Hexagonal ReNi5 from first principles

ReNi5 was derived from MoNi5 (P-62m) by replacing Mo by Re.

Method
We optimised the atoms and lattice with plane-wave r2SCAN in our DFT code, keeping the symmetry. We then ran RPA@r2SCAN (VASP) on the result. For comparison we relaxed it with the hybrid HSE06 (our DFT code) and PBEsol (our DFT code).

Computing times, on virtual CPUs of a shared AMD EPYC server
Method | k-points | One run
r2SCAN (our DFT code) | 11×11×10 | 64 s on 1 CPU
r2SCAN (VASP) | 11×11×10 | not given
PBEsol (our DFT code) | 11×11×10 | 44 s on 1 CPU
r2SCAN (our DFT code, second run) | 11×11×10 | 44 s on 1 CPU
OFR2 (VASP) | 11×11×10 | not given
HSE06 (our DFT code) | 9×9×8 | 41 s on 6 CPUs
RPA@r2SCAN (VASP) | n/a | not given
One run is the wall time to compute the 6-atom cell from scratch, at fixed geometry with those k-points, plus any analysis of its bands, orbitals and charges, which differs between methods. The RPA's time for a cell covers about twenty starts of its program, on the primitive cell and several k-meshes, which count as one run.

The properties listed below are for a state with no moment on Ni. The RPA's numerical error is about 5 meV per atom in a crystal with a clear gap and 15 in one without, or at times three times that, so it doesn't resolve smaller differences. Its formation energies count from magnetic elements whose own energies can be 0.1 to 0.2 eV per atom off. HSE06 tends to make a metal's bands too wide and its moments too large, so a GGA is often nearer to measurement. The density of states is a broadened average over interpolated bands, and can be 20% or more from the value at the Fermi level itself.

Properties
Property | r2SCAN | HSE06 | PBEsol | RPA@r2SCAN
Formation energy (eV/atom) | 0.037 | 0.199 | −0.025 | 0.019
Volume per atom (Å³) | 11.06 | 11.00 | 10.98 | n/a
Bulk modulus (GPa) | n/a | 259 | 269 | n/a
Density of states at E_F (states/eV per atom) | 1.25 | 0.69 | 1.30 | n/a
Shear modulus (GPa) | n/a | n/a | 95 | n/a
Debye temperature from elasticity (K) | n/a | n/a | 422 | n/a

It has no band gap in r2SCAN, and the states at the Fermi level are mainly Ni d. It has none in HSE06 either.

Stability
At 0 K, r2SCAN finds no imaginary vibration at the zone centre. In r2SCAN it is unstable against its elements.

Structure
data_ReNi5
_symmetry_space_group_name_H-M 'P-62m'
_symmetry_Int_Tables_number 189
_cell_length_a 4.329
_cell_length_b 4.329
_cell_length_c 4.089
_cell_angle_alpha 90
_cell_angle_beta 90
_cell_angle_gamma 120
loop_
_atom_site_label
_atom_site_fract_x
_atom_site_fract_y
_atom_site_fract_z
Ni1 0.3333 0.6667 0
Ni2 0 0.6654 0.5
Re1 0 0 0